Relaxed structures: Pb5Se3Te2

In Pb5Se3Te2, every Pb atom was replaced by Cd or Sn. Each began in the structure of Pb5Se3Te2, and the atoms and the lattice relaxed within its symmetry.

Pb5Se3Te2 (C2/m), relaxed in r2SCAN:
{"group": "C2/m", "cell": {"a": 14.794, "b": 4.467, "c": 10.968, "beta": 119.46}, "sites": [["Pb", "2c", 0, 0, 0.5], ["Pb", "4i", 0.0889, 0.5, 0.8962], ["Pb", "4i", 0.1959, 0, 0.3074], ["Se", "2a", 0, 0, 0], ["Se", "4i", 0.1016, 0.5, 0.4088], ["Te", "4i", 0.204, 0, 0.8043]]}

Pb5Se3Te2 (C2/m), relaxed in PBEsol:
{"group": "C2/m", "cell": {"a": 14.603, "b": 4.409, "c": 10.818, "beta": 119.47}, "sites": [["Pb", "2c", 0, 0, 0.5], ["Pb", "4i", 0.0882, 0.5, 0.8945], ["Pb", "4i", 0.1948, 0, 0.3063], ["Se", "2a", 0, 0, 0], ["Se", "4i", 0.1015, 0.5, 0.4093], ["Te", "4i", 0.2045, 0, 0.8052]]}

Pb5Se3Te2 (C2/m), relaxed in r2SCAN+rVV10:
{"group": "C2/m", "cell": {"a": 14.693, "b": 4.439, "c": 10.897, "beta": 119.47}, "sites": [["Pb", "2c", 0, 0, 0.5], ["Pb", "4i", 0.0885, 0.5, 0.8954], ["Pb", "4i", 0.1953, 0, 0.3069], ["Se", "2a", 0, 0, 0], ["Se", "4i", 0.1016, 0.5, 0.4093], ["Te", "4i", 0.2043, 0, 0.8047]]}

Cd5Se3Te2 (C2/m), unstable to distortion according to a learned potential, relaxed in r2SCAN:
{"group": "C2/m", "cell": {"a": 13.814, "b": 4.11, "c": 10.167, "beta": 119.51}, "sites": [["Cd", "2c", 0, 0, 0.5], ["Cd", "4i", 0.0853, 0.5, 0.893], ["Cd", "4i", 0.1921, 0, 0.306], ["Se", "2a", 0, 0, 0], ["Se", "4i", 0.1015, 0.5, 0.3964], ["Te", "4i", 0.1973, 0, 0.7944]]}

Cd5Se3Te2 (C2/m), unstable to distortion according to a learned potential, relaxed in PBEsol:
{"group": "C2/m", "cell": {"a": 13.701, "b": 4.036, "c": 10.072, "beta": 119.62}, "sites": [["Cd", "2c", 0, 0, 0.5], ["Cd", "4i", 0.0855, 0.5, 0.8935], ["Cd", "4i", 0.1917, 0, 0.3062], ["Se", "2a", 0, 0, 0], ["Se", "4i", 0.1011, 0.5, 0.3983], ["Te", "4i", 0.1987, 0, 0.796]]}

Sn5Se3Te2 (C2/m), relaxed in PBEsol:
{"group": "C2/m", "cell": {"a": 14.208, "b": 4.305, "c": 10.572, "beta": 119.47}, "sites": [["Se", "2a", 0, 0, 0], ["Se", "4i", 0.1019, 0.5, 0.411], ["Sn", "2c", 0, 0, 0.5], ["Sn", "4i", 0.0881, 0.5, 0.8955], ["Sn", "4i", 0.1953, 0, 0.3073], ["Te", "4i", 0.2047, 0, 0.8056]]}

Sn5Se3Te2 (C2/m), relaxed in r2SCAN+rVV10:
{"group": "C2/m", "cell": {"a": 14.285, "b": 4.332, "c": 10.657, "beta": 119.47}, "sites": [["Se", "2a", 0, 0, 0], ["Se", "4i", 0.1026, 0.5, 0.4122], ["Sn", "2c", 0, 0, 0.5], ["Sn", "4i", 0.089, 0.5, 0.8977], ["Sn", "4i", 0.1965, 0, 0.3086], ["Te", "4i", 0.2045, 0, 0.8054]]}

Sn5Se3Te2 (C2/m), held on the lattice of Pb5Se3Te2, relaxed in r2SCAN:
{"group": "C2/m", "cell": {"a": 14.793, "b": 4.467, "c": 10.968, "beta": 119.46}, "sites": [["Se", "2a", 0, 0, 0], ["Se", "4i", 0.1053, 0.5, 0.4169], ["Sn", "2c", 0, 0, 0.5], ["Sn", "4i", 0.0919, 0.5, 0.9087], ["Sn", "4i", 0.2038, 0, 0.3165], ["Te", "4i", 0.2038, 0, 0.8049]]}

Sn5Se3Te2 (C2/m), held on the lattice of Pb5Se3Te2, relaxed in PBEsol:
{"group": "C2/m", "cell": {"a": 14.604, "b": 4.409, "c": 10.817, "beta": 119.46}, "sites": [["Se", "2a", 0, 0, 0], ["Se", "4i", 0.1025, 0.5, 0.4111], ["Sn", "2c", 0, 0, 0.5], ["Sn", "4i", 0.0893, 0.5, 0.8995], ["Sn", "4i", 0.1984, 0, 0.3105], ["Te", "4i", 0.204, 0, 0.805]]}
